Relaxed structures: Hf2VS4Te2

In a sheet of Hf2VS4Te2, one S atom in 12 (next to 1 Hf and 2 V) was replaced by N, P or Cl. All runs used one cell of 27 atoms, in which the atoms and the in-plane lattice relaxed.

A sheet of Hf2VS4Te2, spin-polarized, relaxed in r2SCAN:
27
Lattice="1.9366 -10.4855 0 8.5842 7.007 0 0 0 16.6993" pbc="T T F"
Te 6.215 -4.274 6.503
Te 5.57 -0.779 6.503
Te 4.924 2.717 6.503
S 3.281 -6.623 6.92
S 2.635 -3.128 6.92
S 9.288 -1.899 6.947
S 1.99 0.367 6.92
S 8.642 1.596 6.947
S 7.997 5.091 6.947
Hf 4.491 -8.207 8.345
V 1.291 -6.99 8.35
Hf 3.845 -4.711 8.345
V 0.646 -3.495 8.35
Hf 3.2 -1.216 8.345
V 0 0 8.35
Hf 7.321 -2.262 8.355
Hf 6.676 1.233 8.355
Hf 6.03 4.728 8.355
S 2.524 -8.57 9.753
S 1.878 -5.075 9.753
S 8.531 -3.846 9.78
S 1.233 -1.58 9.753
S 7.886 -0.351 9.78
S 7.24 3.144 9.78
Te 5.597 -6.195 10.196
Te 4.951 -2.7 10.196
Te 4.306 0.795 10.196

A sheet of Hf2VS4Te2, spin-polarized, relaxed in PBEsol:
27
Lattice="1.8945 -10.2576 0 8.2742 6.8319 0 0 0 16.6993" pbc="T T F"
Te 6.007 -4.194 6.462
Te 5.375 -0.775 6.462
Te 4.744 2.644 6.462
S 3.164 -6.487 6.914
S 2.532 -3.068 6.914
S 9.006 -1.872 6.923
S 1.901 0.351 6.914
S 8.375 1.547 6.923
S 7.743 4.966 6.923
V 1.263 -6.838 8.35
V 0.631 -3.419 8.35
Hf 7.044 -2.235 8.333
V 0 0 8.35
Hf 6.412 1.184 8.333
Hf 5.781 4.604 8.333
Hf 4.388 -8.029 8.366
Hf 3.756 -4.61 8.366
Hf 3.125 -1.191 8.366
S 2.425 -8.392 9.776
S 1.794 -4.972 9.776
S 8.268 -3.777 9.785
S 1.163 -1.553 9.776
S 7.636 -0.358 9.785
S 7.005 3.062 9.785
Te 5.425 -6.07 10.237
Te 4.794 -2.65 10.237
Te 4.162 0.769 10.237

N substituting for S (next to 1 Hf and 2 V) in a sheet of Hf2VS4Te2, 1 in 12, spin-polarized, relaxed in r2SCAN:
27
Lattice="1.9295 -10.4471 0 8.4977 6.9712 0 0 0 16.6993" pbc="T T F"
Te 6.156 -4.285 6.521
Te 5.506 -0.763 6.521
Te 4.824 2.691 6.559
S 3.258 -6.591 6.908
S 9.156 -1.91 6.868
S 1.975 0.355 6.908
S 2.608 -3.119 6.961
S 8.572 1.559 6.981
S 7.92 5.088 6.981
V 9.121 3.485 8.345
V 1.998 -10.201 8.424
Hf 4.389 -8.192 8.376
V 1.438 -7.17 8.424
Hf 3.817 -4.708 8.387
Hf 7.24 -2.264 8.37
Hf 3.169 -1.204 8.387
Hf 6.647 1.208 8.379
Hf 5.996 4.728 8.379
N 2.438 -8.553 9.135
S 1.859 -5.139 9.751
S 8.496 -3.795 9.802
S 1.187 -1.501 9.751
S 7.867 -0.385 9.802
S 7.191 3.129 9.805
Te 5.527 -6.224 10.243
Te 4.903 -2.696 10.232
Te 4.225 0.823 10.243

N substituting for S (next to 1 Hf and 2 V) in a sheet of Hf2VS4Te2, 1 in 12, spin-polarized, relaxed in PBEsol:
27
Lattice="1.8931 -10.2502 0 8.2205 6.8182 0 0 0 16.6993" pbc="T T F"
Te 5.977 -4.203 6.489
Te 5.343 -0.773 6.489
Te 4.673 2.63 6.518
S 3.154 -6.483 6.904
S 2.52 -3.068 6.936
S 8.912 -1.887 6.884
S 1.892 0.349 6.904
S 8.331 1.517 6.955
S 7.693 4.976 6.955
V 8.826 3.397 8.319
V 1.961 -10.017 8.438
Hf 4.326 -8.034 8.404
V 1.409 -7.028 8.438
Hf 3.739 -4.62 8.386
Hf 6.982 -2.244 8.378
Hf 3.104 -1.183 8.386
Hf 6.402 1.17 8.364
Hf 5.767 4.611 8.364
N 2.389 -8.392 9.181
S 1.771 -5.036 9.75
S 1.117 -1.497 9.75
S 8.257 -3.748 9.815
S 7.636 -0.384 9.815
S 6.97 3.054 9.811
Te 5.372 -6.093 10.272
Te 4.745 -2.657 10.266
Te 4.103 0.776 10.272

P substituting for S (next to 1 Hf and 2 V) in a sheet of Hf2VS4Te2, 1 in 12, spin-polarized, relaxed in r2SCAN:
27
Lattice="1.9415 -10.5119 0 8.5069 7.0064 0 0 0 16.6993" pbc="T T F"
Te 6.174 -4.277 6.496
Te 5.533 -0.808 6.496
Te 4.872 2.711 6.472
S 3.258 -6.652 6.924
S 2.618 -3.14 6.918
S 1.961 0.369 6.924
S 8.578 1.568 6.936
S 7.925 5.104 6.936
S 9.24 -1.917 6.957
Hf 4.561 -8.216 8.3
Hf 3.822 -4.735 8.348
Hf 3.173 -1.22 8.348
Hf 6.641 1.212 8.33
V 9.133 3.499 8.308
Hf 5.989 4.744 8.33
V 1.986 -10.4 8.419
V 1.376 -7.096 8.419
Hf 7.254 -2.284 8.371
S 1.857 -5.096 9.738
S 1.209 -1.585 9.738
P 2.468 -8.603 9.796
S 8.46 -3.874 9.79
S 7.813 -0.367 9.79
S 7.174 3.137 9.755
Te 5.546 -6.236 10.201
Te 4.903 -2.718 10.2
Te 4.247 0.797 10.201

P substituting for S (next to 1 Hf and 2 V) in a sheet of Hf2VS4Te2, 1 in 12, spin-polarized, relaxed in PBEsol:
27
Lattice="1.9 -10.2877 0 8.2326 6.8398 0 0 0 16.6993" pbc="T T F"
Te 4.724 2.645 6.434
Te 5.986 -4.204 6.459
Te 5.356 -0.794 6.459
S 3.15 -6.521 6.916
S 2.53 -3.079 6.906
S 8.979 -1.888 6.944
S 1.88 0.357 6.916
S 8.347 1.523 6.924
S 7.707 4.988 6.924
Hf 4.475 -8.039 8.319
Hf 6.407 1.17 8.318
V 8.841 3.406 8.289
Hf 5.769 4.625 8.318
V 1.926 -10.153 8.418
V 1.339 -6.975 8.418
Hf 3.734 -4.637 8.365
Hf 6.977 -2.258 8.354
Hf 3.098 -1.193 8.365
S 1.774 -4.999 9.746
S 1.138 -1.556 9.746
P 2.425 -8.418 9.829
S 8.222 -3.793 9.797
S 7.591 -0.379 9.797
S 6.97 3.06 9.764
Te 5.394 -6.103 10.238
Te 4.76 -2.667 10.24
Te 4.125 0.768 10.238

Cl substituting for S (next to 1 Hf and 2 V) in a sheet of Hf2VS4Te2, 1 in 12, spin-polarized, relaxed in r2SCAN:
27
Lattice="1.9508 -10.5625 0 8.5739 7.0449 0 0 0 16.6993" pbc="T T F"
Te 6.235 -4.27 6.526
Te 5.599 -0.826 6.526
Te 4.932 2.731 6.472
S 2.631 -3.155 6.949
S 8.587 1.638 6.902
S 7.956 5.058 6.902
S 3.293 -6.664 6.951
S 1.996 0.359 6.951
S 9.344 -1.915 7.052
Hf 4.655 -8.243 8.266
V 9.78 0.188 8.271
V 8.552 6.839 8.271
Hf 3.873 -4.743 8.358
Hf 7.348 -2.284 8.393
Hf 3.224 -1.229 8.358
Hf 6.625 1.215 8.361
V 9.22 3.523 8.38
Hf 5.972 4.752 8.361
Cl 2.606 -8.621 9.746
S 1.871 -5.113 9.763
S 8.55 -3.927 9.779
S 1.222 -1.597 9.763
S 7.883 -0.32 9.779
S 7.216 3.153 9.762
Te 5.583 -6.262 10.194
Te 4.938 -2.729 10.209
Te 4.279 0.802 10.194

Cl substituting for S (next to 1 Hf and 2 V) in a sheet of Hf2VS4Te2, 1 in 12, spin-polarized, relaxed in PBEsol:
27
Lattice="1.9067 -10.3235 0 8.2994 6.8707 0 0 0 16.6993" pbc="T T F"
Te 4.78 2.662 6.45
Te 6.057 -4.192 6.493
Te 5.431 -0.803 6.493
S 3.177 -6.531 6.94
S 2.536 -3.09 6.91
S 1.906 0.352 6.94
S 8.343 1.596 6.876
S 7.727 4.931 6.876
S 9.108 -1.876 7.035
Hf 4.529 -8.06 8.312
Hf 3.774 -4.633 8.347
Hf 3.141 -1.207 8.347
V 9.46 0.189 8.279
V 8.268 6.643 8.279
Hf 7.117 -2.244 8.375
Hf 6.396 1.184 8.363
V 8.922 3.427 8.367
Hf 5.761 4.62 8.363
Cl 2.503 -8.434 9.762
S 1.794 -4.987 9.78
S 8.323 -3.844 9.795
S 1.166 -1.583 9.78
S 7.672 -0.32 9.795
S 7.011 3.074 9.794
Te 5.422 -6.106 10.232
Te 4.799 -2.672 10.227
Te 4.154 0.758 10.232
